Magnetic moments of LiAg2CrF6 (P21/c)

The starting structure is that of Na2LiAlF6 (P21/c), with Al replaced by Cr, and Na replaced by Ag.

Method
VASP relaxed the atoms and the lattice in PBE+U, with PBE PAW potentials (Li_sv, F, Cr_pv, Ag), a 520 eV cutoff, Gaussian smearing of 0.05 eV, U = 3.7 eV on Cr d and 5×4×5 k-points along the computed cell's own vectors. r2SCAN was run once at that geometry, with no U, from the same starting spins. Its potential for Cr has the 3p shell in the core. The spins are collinear and spin–orbit coupling is left out, so no moment has an orbital part. An atom's moment is the part within a sphere round it, so the atoms' moments needn't add up to the cell's. In a test, such moments on V to Ni lay typically 0.2 to 0.4 μB from measured ordered moments. In a test, a search of spin orders like the one below ended with antiparallel spins for three in four known antiferromagnets, and with parallel ones for seven in eight ferromagnets.

Computing times, on virtual CPUs of a shared server
Method | k-points | Work | Runs | Total CPU time
PBE+U (VASP) | 5×4×5 | 1 cell of 20 atoms, relaxed | 3 | 2 h
r2SCAN (VASP) | 5×4×5 | 1 cell of 20 atoms, fixed geometry | 1 | 3 h
A total includes any relaxation, mostly from another method's geometry, and further runs for band edges, spin states, other properties or references, whose cells and meshes can differ.

The PBE+U formation energy is against the pure elements, each relaxed by the same method but with no U on Cr. It includes the fitted corrections of Wang et al. (2021) that the Materials Project uses: −0.462 eV for each F and −1.999 eV for each Cr. In a test on known compounds, such values lay typically 0.05 eV per atom from measured enthalpies, and over 0.18 in one case of ten. It doesn't show whether the crystal is stable against other compounds.

Structure
The crystal is monoclinic (P21/c). Its 20-atom cell in extended XYZ format, in Å:
20
Lattice="5.6167 0 -0.003 0 5.6377 0 -5.6055 0 7.9417" pbc="T T T"
Li -2.803 0 3.971
Li 0 2.819 0
F -2.418 0.073 6.022
F 0.385 2.746 2.051
F 2.429 5.565 1.917
F -0.374 2.892 5.888
F -4.334 1.182 7.672
F 1.171 1.272 4.255
F 4.345 4.456 0.267
F -1.531 1.637 3.701
F 1.543 4 4.238
F -1.159 4.366 3.684
F 3.973 1.547 0.284
F -3.962 4.091 7.655
Cr 2.808 0 -0.002
Cr 0.006 2.819 3.969
Ag 0.036 5.5 5.955
Ag -0.025 0.137 1.984
Ag 2.838 2.956 1.984
Ag -2.827 2.682 5.955

Spin moments in μB, in the same order of atoms:
PBE+U: 0.00 0.00 0.00 0.00 0.00 0.00 0.00 0.00 0.00 0.00 0.00 0.00 0.00 0.00 2.92 2.92 0.00 0.00 0.00 0.00
r2SCAN: 0.00 0.00 0.01 0.01 0.01 0.01 0.01 0.01 0.01 0.01 0.01 0.01 0.01 0.01 2.87 2.87 0.00 0.00 0.00 0.00

Results
Property | Method and value
Net spin moment of the 20-atom cell | PBE+U gives 6.00 μB, r2SCAN gives 6.00 μB
Formation energy | PBE+U gives −2.364 eV/atom
Volume | PBE+U gives 12.57 Å³ per atom

In PBE+U the state given has parallel spins, and a gap at the computed k-points. Its spins started with sizes of 4 μB on Cr. The crystal was first relaxed from a start with parallel spins, and one other pattern of signs was then tried at that geometry. The first state is the one given. The other had antiparallel spins that cancel, and lay within 1 meV per atom of Cr of it, above or below. So small a difference leaves the true order open. The relaxation kept the symmetry of the atoms and their starting spins. Any distortions of under 0.02 Å were then averaged out.